Relaxed structures: InN

One point defect at a time was put into InN: In vacancy; N interstitial; In interstitial. The perfect cell has 32 atoms. Its lattice was held, and the atoms relaxed.

A neutral N interstitial in InN (Fm-3m), 32-atom cell, relaxed in PBEsol (Quantum ESPRESSO):
{"group": "R-3m", "cell": {"a": 13.125, "c": 8.037}, "sites": [["In", "3b", 0, 0, 0.5], ["In", "9d", 0, 0.5, 0.5], ["In", "18g", 0, 0.2507, 0.5], ["In", "18h", 0.0876, 0.1753, 0.178], ["N", "6c", 0, 0, 0.0821], ["N", "9e", 0, 0.5, 0], ["N", "18f", 0, 0.2483, 0], ["N", "18h", 0.086, 0.172, 0.6581]]}

A neutral In interstitial in InN (Fm-3m), 32-atom cell, relaxed in PBEsol (Quantum ESPRESSO):
{"group": "I-43m", "cell": {"a": 9.281}, "sites": [["In", "2a", 0, 0, 0], ["In", "8c", 0.16, 0.16, 0.16], ["In", "24g", 0.1178, 0.1178, 0.627], ["N", "8c", 0.1365, 0.1365, 0.8635], ["N", "24g", 0.1136, 0.3743, 0.6257]]}
